Cubic Sr2FeNiO6 from first principles

This crystal was built from Sr2FeCoO6 (R-3m) by replacing Co by Ni.

Structure relaxed by PBEsol in the program Quantum ESPRESSO. Relaxed separately: the machine-learned potential PET-OMat-S.

Computing times, on virtual CPUs of a shared server
Method | k-points | One run
PBEsol (Quantum ESPRESSO) | 7×7×7 | 1.9 min on 8 CPUs
PET-OMat-S | n/a | 1.2 s on 1 CPU
One run is the wall time to compute the 10-atom cell from scratch, at fixed geometry with those k-points, plus any analysis of its bands, orbitals and charges, which differs between methods.

The density of states is a broadened average over interpolated bands, and can be 20% or more from the value at the Fermi level itself. PBEsol often misses the gap of magnetic compounds like this one. The spins were started parallel, and another order may lie lower.

The crystal is cubic (Fm-3m). Its primitive cell in POSCAR format:
Sr2FeNiO6
1.0
2.6695 1.5412 4.3592
-2.6695 1.5412 4.3592
0 -3.0824 4.3592
O Fe Ni Sr
6 1 1 2
Direct
0.2479 0.7521 0.7521
0.2479 0.2479 0.7521
0.2479 0.7521 0.2479
0.7521 0.2479 0.2479
0.7521 0.7521 0.2479
0.7521 0.2479 0.7521
0 0 0
0.5 0.5 0.5
0.75 0.75 0.75
0.25 0.25 0.25

At 0 K, PET-OMat-S finds no imaginary vibration in a supercell of 80 atoms.

Property | PBEsol | PET-OMat-S
Formation energy (eV/atom) | −1.889 | n/a
Spin moment per atom (μB) | 0.43 | n/a
Volume per atom (Å³) | 10.76 | 11.85
Bulk modulus (GPa) | n/a | 120
Density of states at E_F (states/eV per atom) | 0.41 | n/a

It has no band gap in PBEsol, and the states at the Fermi level are mainly O p and Ni d.

The measured saturation moment per atom is 0.36 μB at 5 K (Seki et al., 2016; on samples of about this composition whose sites are disordered; it includes the orbital moment), while PBEsol gives 0.43 μB.